ScInZr2B4 (Cmmm)

ScInZr2B4 was modelled from ScInZr2N4 (Cmmm; itself made from ZrN by substitution) by replacing N by B.

The geometry is from r2SCAN (our DFT code, 500 eV cutoff) under symmetry constraints. Values from the hybrid HSE06 (our DFT code), PBEsol (our DFT code) and the machine-learned potential MACE-MPA-0 follow a separate relaxation.

Computing times, on virtual CPUs of a shared Intel Xeon server
Method | k-points | One run
r2SCAN (our DFT code) | 7×7×12 | 94 s on 1 CPU
PBEsol (our DFT code) | 7×7×12 | 74 s on 1 CPU
rMS-RPBEl (VASP) | 7×7×12 | not given
HSE06 (our DFT code) | 6×6×10 | 73 s on 4 CPUs
HISS (our DFT code) | 6×6×10 | 80 s on 4 CPUs
MACE-MPA-0 | n/a | under 1 s on 1 CPU
One run is the wall time to compute the 8-atom cell from scratch, at fixed geometry with those k-points, plus any analysis of its bands, orbitals and charges, which differs between methods.

HSE06 tends to make a metal's bands too wide and its moments too large, so a GGA is often nearer to measurement. The density of states is a broadened average over interpolated bands, and can be 20% or more from the value at the Fermi level itself.

The crystal is orthorhombic (Cmmm). Its primitive cell in extended XYZ format, in Å:
8
Lattice="3.3594 -4.8673 0 3.3594 4.8673 0 0 0 3.6211" pbc="T T T"
B 5.052 0 0
B 3.359 2.507 1.811
B 3.359 -2.507 1.811
B 1.667 0 0
Sc 0 0 1.811
Zr 1.68 -2.434 0
Zr 1.68 2.434 0
In 3.359 0 1.811

Property | r2SCAN | HSE06 | PBEsol | MACE-MPA-0
Formation energy (eV/atom) | 0.096 | 0.162 | 0.137 | 0.133
Volume per atom (Å³) | 14.80 | 14.66 | 14.32 | 14.68
Bulk modulus (GPa) | n/a | n/a | n/a | 118
Density of states at E_F (states/eV per atom) | 0.63 | 0.48 | 0.66 | n/a
Highest phonon at Γ (cm⁻¹) | n/a | 514 | 514 | 439

It has no band gap in r2SCAN, and the states at the Fermi level are mainly B p and Zr d. It has none in HSE06 or HISS either.

At 0 K, PBEsol finds an imaginary vibration in a supercell of 128 atoms, which may only come from too few k-points, though HSE06 finds no imaginary vibration at the zone centre. In r2SCAN it is unstable against its elements.